Relaxed structures: FeSi2

A uniaxial stress strained FeSi2 along [001]. Positive strain is tensile. The atoms and the rest of the lattice relaxed, so that the only stress is the imposed one.

FeSi2 (P4/mmm), relaxed in rVV10 (our DFT code):
{"group": "P4/mmm", "cell": {"a": 2.719, "c": 5.145}, "sites": [["Fe", "1a", 0, 0, 0], ["Si", "2h", 0.5, 0.5, 0.2723]]}

FeSi2 (P4/mmm), relaxed in vdW-DF3-opt1 (Quantum ESPRESSO):
{"group": "P4/mmm", "cell": {"a": 2.685, "c": 5.115}, "sites": [["Fe", "1a", 0, 0, 0], ["Si", "2h", 0.5, 0.5, 0.2711]]}

FeSi2 (P4/mmm), relaxed in LAK (VASP):
{"group": "P4/mmm", "cell": {"a": 2.69, "c": 5.135}, "sites": [["Fe", "1a", 0, 0, 0], ["Si", "2h", 0.5, 0.5, 0.2728]]}

FeSi2 (P4/mmm), -2% uniaxial strain along [001], relaxed in r2SCAN (our DFT code):
{"group": "P4/mmm", "cell": {"a": 2.692, "c": 5.006}, "sites": [["Fe", "1a", 0, 0, 0], ["Si", "2h", 0.5, 0.5, 0.2706]]}

FeSi2 (P4/mmm), -2% uniaxial strain along [001], relaxed in PBEsol (GPAW):
{"group": "P4/mmm", "cell": {"a": 2.701, "c": 5.021}, "sites": [["Fe", "1a", 0, 0, 0], ["Si", "2h", 0.5, 0.5, 0.2716]]}

FeSi2 (P4/mmm), -2% uniaxial strain along [001], relaxed in rVV10 (our DFT code):
{"group": "P4/mmm", "cell": {"a": 2.733, "c": 5.042}, "sites": [["Fe", "1a", 0, 0, 0], ["Si", "2h", 0.5, 0.5, 0.2715]]}

FeSi2 (P4/mmm), -2% uniaxial strain along [001], relaxed in vdW-DF3-opt1 (Quantum ESPRESSO):
{"group": "P4/mmm", "cell": {"a": 2.698, "c": 5.012}, "sites": [["Fe", "1a", 0, 0, 0], ["Si", "2h", 0.5, 0.5, 0.2705]]}

FeSi2 (P4/mmm), -2% uniaxial strain along [001], relaxed in LAK (VASP):
{"group": "P4/mmm", "cell": {"a": 2.702, "c": 5.032}, "sites": [["Fe", "1a", 0, 0, 0], ["Si", "2h", 0.5, 0.5, 0.2721]]}

FeSi2 (P4/mmm), -2% uniaxial strain along [001], relaxed in HSE06 (our DFT code):
{"group": "P4/mmm", "cell": {"a": 2.666, "c": 5.007}, "sites": [["Fe", "1a", 0, 0, 0], ["Si", "2h", 0.5, 0.5, 0.2709]]}

FeSi2 (P4/mmm), -2% uniaxial strain along [001], relaxed in HSEsol (our DFT code):
{"group": "P4/mmm", "cell": {"a": 2.65, "c": 4.984}, "sites": [["Fe", "1a", 0, 0, 0], ["Si", "2h", 0.5, 0.5, 0.2706]]}

FeSi2 (P4/mmm), -2% uniaxial strain along [001], relaxed in LDA (CP2K):
{"group": "P4/mmm", "cell": {"a": 2.672, "c": 4.963}, "sites": [["Fe", "1a", 0, 0, 0], ["Si", "2h", 0.5, 0.5, 0.2712]]}

FeSi2 (P4/mmm), -1% uniaxial strain along [001], relaxed in r2SCAN (our DFT code):
{"group": "P4/mmm", "cell": {"a": 2.686, "c": 5.057}, "sites": [["Fe", "1a", 0, 0, 0], ["Si", "2h", 0.5, 0.5, 0.271]]}

FeSi2 (P4/mmm), -1% uniaxial strain along [001], relaxed in PBEsol (GPAW):
{"group": "P4/mmm", "cell": {"a": 2.694, "c": 5.072}, "sites": [["Fe", "1a", 0, 0, 0], ["Si", "2h", 0.5, 0.5, 0.272]]}

FeSi2 (P4/mmm), -1% uniaxial strain along [001], relaxed in rVV10 (our DFT code):
{"group": "P4/mmm", "cell": {"a": 2.726, "c": 5.094}, "sites": [["Fe", "1a", 0, 0, 0], ["Si", "2h", 0.5, 0.5, 0.2719]]}

FeSi2 (P4/mmm), -1% uniaxial strain along [001], relaxed in vdW-DF3-opt1 (Quantum ESPRESSO):
{"group": "P4/mmm", "cell": {"a": 2.692, "c": 5.064}, "sites": [["Fe", "1a", 0, 0, 0], ["Si", "2h", 0.5, 0.5, 0.2708]]}

FeSi2 (P4/mmm), -1% uniaxial strain along [001], relaxed in LAK (VASP):
{"group": "P4/mmm", "cell": {"a": 2.696, "c": 5.083}, "sites": [["Fe", "1a", 0, 0, 0], ["Si", "2h", 0.5, 0.5, 0.2725]]}

FeSi2 (P4/mmm), -1% uniaxial strain along [001], relaxed in HSE06 (our DFT code):
{"group": "P4/mmm", "cell": {"a": 2.66, "c": 5.058}, "sites": [["Fe", "1a", 0, 0, 0], ["Si", "2h", 0.5, 0.5, 0.2712]]}

FeSi2 (P4/mmm), -1% uniaxial strain along [001], relaxed in HSEsol (our DFT code):
{"group": "P4/mmm", "cell": {"a": 2.645, "c": 5.035}, "sites": [["Fe", "1a", 0, 0, 0], ["Si", "2h", 0.5, 0.5, 0.2709]]}

FeSi2 (P4/mmm), -1% uniaxial strain along [001], relaxed in LDA (CP2K):
{"group": "P4/mmm", "cell": {"a": 2.666, "c": 5.013}, "sites": [["Fe", "1a", 0, 0, 0], ["Si", "2h", 0.5, 0.5, 0.2715]]}

FeSi2 (P4/mmm), +1% uniaxial strain along [001], relaxed in r2SCAN (our DFT code):
{"group": "P4/mmm", "cell": {"a": 2.674, "c": 5.159}, "sites": [["Fe", "1a", 0, 0, 0], ["Si", "2h", 0.5, 0.5, 0.2715]]}

FeSi2 (P4/mmm), +1% uniaxial strain along [001], relaxed in PBEsol (GPAW):
{"group": "P4/mmm", "cell": {"a": 2.681, "c": 5.174}, "sites": [["Fe", "1a", 0, 0, 0], ["Si", "2h", 0.5, 0.5, 0.2727]]}

FeSi2 (P4/mmm), +1% uniaxial strain along [001], relaxed in rVV10 (our DFT code):
{"group": "P4/mmm", "cell": {"a": 2.713, "c": 5.197}, "sites": [["Fe", "1a", 0, 0, 0], ["Si", "2h", 0.5, 0.5, 0.2726]]}

FeSi2 (P4/mmm), +1% uniaxial strain along [001], relaxed in vdW-DF3-opt1 (Quantum ESPRESSO):
{"group": "P4/mmm", "cell": {"a": 2.68, "c": 5.166}, "sites": [["Fe", "1a", 0, 0, 0], ["Si", "2h", 0.5, 0.5, 0.2714]]}

FeSi2 (P4/mmm), +1% uniaxial strain along [001], relaxed in LAK (VASP):
{"group": "P4/mmm", "cell": {"a": 2.684, "c": 5.186}, "sites": [["Fe", "1a", 0, 0, 0], ["Si", "2h", 0.5, 0.5, 0.2731]]}

FeSi2 (P4/mmm), +1% uniaxial strain along [001], relaxed in HSE06 (our DFT code):
{"group": "P4/mmm", "cell": {"a": 2.65, "c": 5.16}, "sites": [["Fe", "1a", 0, 0, 0], ["Si", "2h", 0.5, 0.5, 0.2715]]}

FeSi2 (P4/mmm), +1% uniaxial strain along [001], relaxed in HSEsol (our DFT code):
{"group": "P4/mmm", "cell": {"a": 2.634, "c": 5.136}, "sites": [["Fe", "1a", 0, 0, 0], ["Si", "2h", 0.5, 0.5, 0.2711]]}

FeSi2 (P4/mmm), +1% uniaxial strain along [001], relaxed in LDA (CP2K):
{"group": "P4/mmm", "cell": {"a": 2.653, "c": 5.115}, "sites": [["Fe", "1a", 0, 0, 0], ["Si", "2h", 0.5, 0.5, 0.2721]]}

FeSi2 (P4/mmm), +2% uniaxial strain along [001], relaxed in r2SCAN (our DFT code):
{"group": "P4/mmm", "cell": {"a": 2.668, "c": 5.21}, "sites": [["Fe", "1a", 0, 0, 0], ["Si", "2h", 0.5, 0.5, 0.2717]]}

FeSi2 (P4/mmm), +2% uniaxial strain along [001], relaxed in PBEsol (GPAW):
{"group": "P4/mmm", "cell": {"a": 2.675, "c": 5.225}, "sites": [["Fe", "1a", 0, 0, 0], ["Si", "2h", 0.5, 0.5, 0.273]]}

FeSi2 (P4/mmm), +2% uniaxial strain along [001], relaxed in rVV10 (our DFT code):
{"group": "P4/mmm", "cell": {"a": 2.708, "c": 5.248}, "sites": [["Fe", "1a", 0, 0, 0], ["Si", "2h", 0.5, 0.5, 0.2729]]}

FeSi2 (P4/mmm), +2% uniaxial strain along [001], relaxed in vdW-DF3-opt1 (Quantum ESPRESSO):
{"group": "P4/mmm", "cell": {"a": 2.674, "c": 5.217}, "sites": [["Fe", "1a", 0, 0, 0], ["Si", "2h", 0.5, 0.5, 0.2716]]}

FeSi2 (P4/mmm), +2% uniaxial strain along [001], relaxed in LAK (VASP):
{"group": "P4/mmm", "cell": {"a": 2.678, "c": 5.238}, "sites": [["Fe", "1a", 0, 0, 0], ["Si", "2h", 0.5, 0.5, 0.2734]]}

FeSi2 (P4/mmm), +2% uniaxial strain along [001], relaxed in HSE06 (our DFT code):
{"group": "P4/mmm", "cell": {"a": 2.645, "c": 5.211}, "sites": [["Fe", "1a", 0, 0, 0], ["Si", "2h", 0.5, 0.5, 0.2717]]}

FeSi2 (P4/mmm), +2% uniaxial strain along [001], relaxed in HSEsol (our DFT code):
{"group": "P4/mmm", "cell": {"a": 2.63, "c": 5.187}, "sites": [["Fe", "1a", 0, 0, 0], ["Si", "2h", 0.5, 0.5, 0.2712]]}

FeSi2 (P4/mmm), +2% uniaxial strain along [001], relaxed in LDA (CP2K):
{"group": "P4/mmm", "cell": {"a": 2.648, "c": 5.165}, "sites": [["Fe", "1a", 0, 0, 0], ["Si", "2h", 0.5, 0.5, 0.2723]]}

FeSi2 (P4/mmm), +2% uniaxial strain along [001], other dimensions held, relaxed in r2SCAN (our DFT code):
{"group": "P4/mmm", "cell": {"a": 2.68, "c": 5.21}, "sites": [["Fe", "1a", 0, 0, 0], ["Si", "2h", 0.5, 0.5, 0.2713]]}

FeSi2 (P4/mmm), +2% uniaxial strain along [001], other dimensions held, relaxed in PBEsol (GPAW):
{"group": "P4/mmm", "cell": {"a": 2.687, "c": 5.225}, "sites": [["Fe", "1a", 0, 0, 0], ["Si", "2h", 0.5, 0.5, 0.2725]]}

FeSi2 (P4/mmm), +2% uniaxial strain along [001], other dimensions held, relaxed in rVV10 (our DFT code):
{"group": "P4/mmm", "cell": {"a": 2.719, "c": 5.248}, "sites": [["Fe", "1a", 0, 0, 0], ["Si", "2h", 0.5, 0.5, 0.2725]]}

FeSi2 (P4/mmm), +2% uniaxial strain along [001], other dimensions held, relaxed in vdW-DF3-opt1 (Quantum ESPRESSO):
{"group": "P4/mmm", "cell": {"a": 2.685, "c": 5.217}, "sites": [["Fe", "1a", 0, 0, 0], ["Si", "2h", 0.5, 0.5, 0.2712]]}

FeSi2 (P4/mmm), +2% uniaxial strain along [001], other dimensions held, relaxed in LAK (VASP):
{"group": "P4/mmm", "cell": {"a": 2.69, "c": 5.238}, "sites": [["Fe", "1a", 0, 0, 0], ["Si", "2h", 0.5, 0.5, 0.273]]}

FeSi2 (P4/mmm), +2% uniaxial strain along [001], other dimensions held, relaxed in HSE06 (our DFT code):
{"group": "P4/mmm", "cell": {"a": 2.655, "c": 5.211}, "sites": [["Fe", "1a", 0, 0, 0], ["Si", "2h", 0.5, 0.5, 0.2714]]}

FeSi2 (P4/mmm), +2% uniaxial strain along [001], other dimensions held, relaxed in HSEsol (our DFT code):
{"group": "P4/mmm", "cell": {"a": 2.639, "c": 5.187}, "sites": [["Fe", "1a", 0, 0, 0], ["Si", "2h", 0.5, 0.5, 0.2709]]}

FeSi2 (P4/mmm), +2% uniaxial strain along [001], other dimensions held, relaxed in LDA (CP2K):
{"group": "P4/mmm", "cell": {"a": 2.659, "c": 5.165}, "sites": [["Fe", "1a", 0, 0, 0], ["Si", "2h", 0.5, 0.5, 0.2719]]}
